Relaxed structures: BN

In BN, a fraction x of the B atoms was replaced by Ga. Every composition used one cell of 12 atoms with 6 of these sites, and the atoms and the lattice relaxed.

BN (P-6m2), relaxed in vdW-DF3-opt2 (Quantum ESPRESSO, second run):
{"group": "P-6m2", "cell": {"a": 2.511, "c": 6.446}, "sites": [["B", "1a", 0, 0, 0], ["B", "1f", "2/3", "1/3", 0.5], ["N", "1b", 0, 0, 0.5], ["N", "1c", "1/3", "2/3", 0]]}

GaB5N6 (P-62m), unstable to distortion according to a learned potential, relaxed in r2SCAN+rVV10 (VASP):
{"group": "P-62m", "cell": {"a": 4.537, "c": 6.406}, "sites": [["B", "2c", "1/3", "2/3", 0], ["B", "3g", 0, 0.6649, 0.5], ["Ga", "1a", 0, 0, 0], ["N", "1b", 0, 0, 0.5], ["N", "2d", "1/3", "2/3", 0.5], ["N", "3f", 0, 0.3878, 0]]}

GaB5N6 (P-62m), unstable to distortion according to a learned potential, relaxed in rev-vdW-DF2 (VASP):
{"group": "P-62m", "cell": {"a": 4.552, "c": 6.468}, "sites": [["B", "2c", "1/3", "2/3", 0], ["B", "3g", 0, 0.335, 0.5], ["Ga", "1a", 0, 0, 0], ["N", "1b", 0, 0, 0.5], ["N", "2d", "1/3", "2/3", 0.5], ["N", "3f", 0, 0.6121, 0]]}

GaB5N6 (P-62m), unstable to distortion according to a learned potential, relaxed in vdW-DF3-opt2 (Quantum ESPRESSO, second run):
{"group": "P-62m", "cell": {"a": 4.553, "c": 6.419}, "sites": [["B", "2c", "1/3", "2/3", 0], ["B", "3g", 0, 0.6649, 0.5], ["Ga", "1a", 0, 0, 0], ["N", "1b", 0, 0, 0.5], ["N", "2d", "1/3", "2/3", 0.5], ["N", "3f", 0, 0.388, 0]]}

GaBN2 (Amm2), unstable to distortion according to a learned potential, relaxed in rev-vdW-DF2 (VASP):
{"group": "Amm2", "cell": {"a": 6.363, "b": 8.572, "c": 4.952}, "sites": [["B", "2a", 0, 0, 0.3516], ["B", "4e", 0.5, 0.1654, 0.1481], ["Ga", "2b", 0.5, 0, 0.6437], ["Ga", "4d", 0, 0.1674, 0.8536], ["N", "2a", 0, 0, 0.0663], ["N", "2b", 0.5, 0, 0.2584], ["N", "4d", 0, 0.142, 0.4964], ["N", "4e", 0.5, 0.1938, 0.8419]]}

GaBN2 (Amm2), unstable to distortion according to a learned potential, relaxed in vdW-DF3-opt2 (Quantum ESPRESSO, second run):
{"group": "Amm2", "cell": {"a": 6.285, "b": 8.573, "c": 4.953}, "sites": [["B", "2a", 0, 0, 0.3515], ["B", "4e", 0.5, 0.1654, 0.1482], ["Ga", "2b", 0.5, 0, 0.6434], ["Ga", "4d", 0, 0.1674, 0.8537], ["N", "2a", 0, 0, 0.0663], ["N", "2b", 0.5, 0, 0.2583], ["N", "4d", 0, 0.1419, 0.4964], ["N", "4e", 0.5, 0.1938, 0.8419]]}

Ga5BN6 (P-62m), unstable to distortion according to a learned potential, relaxed in vdW-DF3-opt2 (Quantum ESPRESSO, second run):
{"group": "P-62m", "cell": {"a": 5.378, "c": 6.055}, "sites": [["B", "1a", 0, 0, 0], ["Ga", "2c", "1/3", "2/3", 0], ["Ga", "3g", 0, 0.3301, 0.5], ["N", "1b", 0, 0, 0.5], ["N", "2d", "1/3", "2/3", 0.5], ["N", "3f", 0, 0.718, 0]]}

GaN (P-6m2), relaxed in vdW-DF3-opt2 (Quantum ESPRESSO, second run):
{"group": "P-6m2", "cell": {"a": 3.218, "c": 5.978}, "sites": [["Ga", "1a", 0, 0, 0], ["Ga", "1d", "1/3", "2/3", 0.5], ["N", "1b", 0, 0, 0.5], ["N", "1e", "2/3", "1/3", 0]]}
